Crystal record: Mg6SnSiO2 (P4/mmm)

This crystal was modelled from Ca3SiO (Pnma) by replacing 50% of the Si by Sn in an ordered pattern, then rearranging the Sn and Si atoms into a pattern of space group P4/mmm, then replacing Ca by Mg.

r2SCAN: meta-GGA DFT (VASP), gave the structure
PBEsol: plane-wave DFT (VASP), relaxed for itself
SevenNet-l3i5: machine-learned potential, relaxed for itself

Computing times, on virtual CPUs of a shared Intel Xeon server
Method | k-points | One run
r2SCAN (VASP) | 5×5×6 | 2.8 min on 1 CPU
PBEsol (VASP) | 5×5×6 | 60 s on 1 CPU
LAK (VASP) | 5×5×6 | 5.1 min on 1 CPU
HSE06 (VASP) | 6×6×8 | 13 min on 16 CPUs
SevenNet-l3i5 | n/a | under 1 s on 1 CPU
One run is the wall time to compute the 10-atom cell from scratch, at fixed geometry with those k-points, plus any analysis of its bands, orbitals and charges, which differs between methods. HSE06 (VASP) takes its exact exchange from every second k-point along each axis.

The density of states is a broadened average over interpolated bands, and can be 20% or more from the value at the Fermi level itself.

The crystal is tetragonal, P4/mmm (No. 123), with a = 6.030 Å, c = 4.242 Å. Its sites are O 2f (0, 1/2, 0); Sn 1b (0, 0, 1/2); Si 1d (1/2, 1/2, 1/2); Mg 4j (0.255, 0.255, 0), 2e (0, 1/2, 1/2).

At 0 K, SevenNet-l3i5 finds no imaginary vibration in a supercell of 80 atoms.

Formation energy (eV/atom): r2SCAN gives −1.142, PBEsol gives −1.085, SevenNet-l3i5 gives −1.031
Volume per atom (Å³): r2SCAN gives 15.43, PBEsol gives 15.52, SevenNet-l3i5 gives 15.55
Bulk modulus (GPa): r2SCAN gives 85, PBEsol gives 80, SevenNet-l3i5 gives 82
Density of states at E_F (states/eV per atom): r2SCAN gives 0.06, PBEsol gives 0.10
Shear modulus (GPa): r2SCAN gives 61, PBEsol gives 54, SevenNet-l3i5 gives 30
Debye temperature from elasticity (K): r2SCAN gives 554, PBEsol gives 519, SevenNet-l3i5 gives 395

It has no band gap in r2SCAN. It has none in HSE06 either.